Relaxed structures: TiB2

In TiB2, every Ti atom was replaced by V or Zr. Each began in the structure of TiB2, and the atoms and the lattice relaxed within its symmetry.

VB2 (P6/mmm), relaxed in BLYP (Quantum ESPRESSO):
{"group": "P6/mmm", "cell": {"a": 3.009, "c": 3.099}, "sites": [["B", "2d", "1/3", "2/3", 0.5], ["V", "1a", 0, 0, 0]]}

VB2 (P6/mmm), relaxed in SCAN (GPAW):
{"group": "P6/mmm", "cell": {"a": 2.981, "c": 3.025}, "sites": [["B", "2d", "1/3", "2/3", 0.5], ["V", "1a", 0, 0, 0]]}

ZrB2 (P6/mmm), relaxed in BLYP (Quantum ESPRESSO):
{"group": "P6/mmm", "cell": {"a": 3.188, "c": 3.614}, "sites": [["B", "2d", "1/3", "2/3", 0.5], ["Zr", "1a", 0, 0, 0]]}

VB2 (P6/mmm), held on the lattice of TiB2, relaxed in PBE (VASP):
{"group": "P6/mmm", "cell": {"a": 3.032, "c": 3.226}, "sites": [["B", "2d", "1/3", "2/3", 0.5], ["V", "1a", 0, 0, 0]]}

VB2 (P6/mmm), held on the lattice of TiB2, relaxed in BLYP (Quantum ESPRESSO):
{"group": "P6/mmm", "cell": {"a": 3.046, "c": 3.293}, "sites": [["B", "2d", "1/3", "2/3", 0.5], ["V", "1a", 0, 0, 0]]}

VB2 (P6/mmm), held on the lattice of TiB2, relaxed in SCAN (GPAW):
{"group": "P6/mmm", "cell": {"a": 3.019, "c": 3.228}, "sites": [["B", "2d", "1/3", "2/3", 0.5], ["V", "1a", 0, 0, 0]]}
